Relaxed structures: SiC

In strained SiC, one C atom in 27 was replaced by B or N. All runs used one cell of 54 atoms, in which the atoms and the lattice normal to the strained plane relaxed.

B substituting for C in SiC (I-4m2), under +1% of biaxial strain in the (001) plane, 1 in 27, spin-polarized, relaxed in PBEsol (VASP):
{"group": "I-4m2", "cell": {"a": 9.34, "c": 13.033}, "sites": [["B", "2a", 0, 0, 0], ["C", "4e", 0, 0, 0.3332], ["C", "8g", 0.1666, 0.1666, 0.5], ["C", "8i", 0, 0.3332, 0.3332], ["C", "8i", 0, 0.3334, 0.6667], ["C", "8i", 0, 0.3357, 0.0001], ["C", "16j", 0.1677, 0.1678, 0.1676], ["Si", "2c", 0, 0.5, 0.25], ["Si", "4f", 0, 0.5, 0.5833], ["Si", "8h", 0.1665, 0.3335, 0.75], ["Si", "8i", 0, 0.1665, 0.2497], ["Si", "8i", 0, 0.1666, 0.5834], ["Si", "8i", 0, 0.1711, 0.9153], ["Si", "16j", 0.1665, 0.3333, 0.4166]]}

N substituting for C in SiC (I-4m2), under +1% of biaxial strain in the (001) plane, 1 in 27, relaxed in PBEsol (VASP):
{"group": "I-4m2", "cell": {"a": 9.34, "c": 12.934}, "sites": [["C", "4e", 0, 0, 0.3334], ["C", "8g", 0.1666, 0.1666, 0.5], ["C", "8i", 0, 0.3322, 0.0004], ["C", "8i", 0, 0.3332, 0.6666], ["C", "8i", 0, 0.3334, 0.3333], ["C", "16j", 0.1656, 0.1664, 0.166], ["N", "2a", 0, 0, 0], ["Si", "2c", 0, 0.5, 0.25], ["Si", "4f", 0, 0.5, 0.5838], ["Si", "8h", 0.1662, 0.3338, 0.75], ["Si", "8i", 0, 0.1665, 0.5832], ["Si", "8i", 0, 0.1666, 0.2506], ["Si", "8i", 0, 0.1692, 0.9155], ["Si", "16j", 0.1662, 0.3328, 0.4167]]}
